Relaxed structures: Sc

In pure Sc, one Sc atom in 27 was replaced by Zn, Ga or Ag. All runs used one cell of 27 atoms, in which the atoms and the lattice relaxed.

Zn substituting for Sc in Sc (Fm-3m), 1 in 27, relaxed in PBEsol (GPAW):
{"group": "Fm-3m", "cell": {"a": 13.574}, "sites": [["Sc", "24e", 0, 0, 0.3336], ["Sc", "32f", 0.1668, 0.1668, 0.3332], ["Sc", "48h", 0, 0.1648, 0.1648], ["Zn", "4a", 0, 0, 0]]}

Ag substituting for Sc in Sc (Fm-3m), 1 in 27, relaxed in PBEsol (GPAW):
{"group": "Fm-3m", "cell": {"a": 13.584}, "sites": [["Ag", "4a", 0, 0, 0], ["Sc", "24e", 0, 0, 0.3339], ["Sc", "32f", 0.1669, 0.1669, 0.3331], ["Sc", "48h", 0, 0.1655, 0.1655]]}
